Crystal record: Co22InC6 (F-43m)

The starting structure is that of Ni22InB6 (F-43m), with Ni replaced by Co, and B replaced by C.

Method
VASP relaxed the atoms and the lattice in PBE, with PBE PAW potentials (C, Co, In_d), a 520 eV cutoff, Gaussian smearing of 0.1 eV and 5×5×5 k-points along the computed cell's own vectors. The spins are collinear and spin–orbit coupling is left out, so no moment has an orbital part. An atom's moment is the part within a sphere round it, so the atoms' moments needn't add up to the cell's. In a test, such moments on V to Ni lay typically 0.2 to 0.4 μB from measured ordered moments.

Computing times, on virtual CPUs of a shared Intel Xeon server
Method | k-points | Work | Runs | Total CPU time
PBE (VASP) | 5×5×5 | 1 cell of 29 atoms, relaxed | 2 | 83 min
A total includes any relaxation, mostly from another method's geometry, and further runs for band edges, spin states, other properties or references, whose cells and meshes can differ.

The PBE formation energy is against the pure elements, each relaxed by the same method, and has no fitted corrections. In a test on known compounds, such values lay typically 0.05 eV per atom from measured enthalpies, and over 0.18 in one case of ten.

Results
Net spin moment of the 29-atom cell: PBE gives 23.51 μB
Formation energy: PBE gives 0.099 eV/atom
Volume: PBE gives 9.64 Å³ per atom

In PBE the state given has parallel spins, and no gap or one of under 0.1 eV. Its spins started with sizes of 2.5 μB on Co. The crystal was relaxed from a start with parallel spins. No other order was tried, so the true one is left open. The relaxation kept the symmetry of the atoms and their starting spins. Any distortions of under 0.02 Å were then averaged out.

As the formation energy is positive, the crystal is unstable against its elements in this method.

Structure
The crystal is cubic (F-43m). Its 29-atom cell in JSON:
{"lattice_angstrom": [[0.0, 5.1893, 5.1893], [5.1893, 0.0, 5.1893], [5.1893, 5.1893, 0.0]], "species": ["C", "C", "C", "C", "C", "C", "Co", "Co", "Co", "Co", "Co", "Co", "Co", "Co", "Co", "Co", "Co", "Co", "Co", "Co", "Co", "Co", "Co", "Co", "Co", "Co", "Co", "Co", "In"], "fractional": [[0.724, 0.724, 0.276], [0.724, 0.276, 0.276], [0.724, 0.276, 0.724], [0.276, 0.276, 0.724], [0.276, 0.724, 0.276], [0.276, 0.724, 0.724], [0.6673, 0.9979, 0.3368], [0.6673, 0.3368, 0.9979], [0.6673, 0.9979, 0.9979], [0.9979, 0.3368, 0.9979], [0.9979, 0.9979, 0.3368], [0.3368, 0.9979, 0.9979], [0.9979, 0.6673, 0.9979], [0.3368, 0.6673, 0.9979], [0.9979, 0.6673, 0.3368], [0.3368, 0.9979, 0.6673], [0.9979, 0.9979, 0.6673], [0.9979, 0.3368, 0.6673], [0.0, 0.0, 0.0], [0.6216, 0.1353, 0.6216], [0.6216, 0.6216, 0.6216], [0.6216, 0.6216, 0.1353], [0.1353, 0.6216, 0.6216], [0.3926, 0.8222, 0.3926], [0.3926, 0.3926, 0.3926], [0.3926, 0.3926, 0.8222], [0.8222, 0.3926, 0.3926], [0.75, 0.75, 0.75], [0.25, 0.25, 0.25]]}

Spin moments in μB, in the same order of atoms:
PBE: −0.03 −0.03 −0.03 −0.03 −0.03 −0.03 1.29 1.29 1.29 1.29 1.29 1.29 1.29 1.29 1.29 1.29 1.29 1.29 1.64 0.96 0.96 0.96 0.96 0.26 0.26 0.26 0.26 2.00 −0.05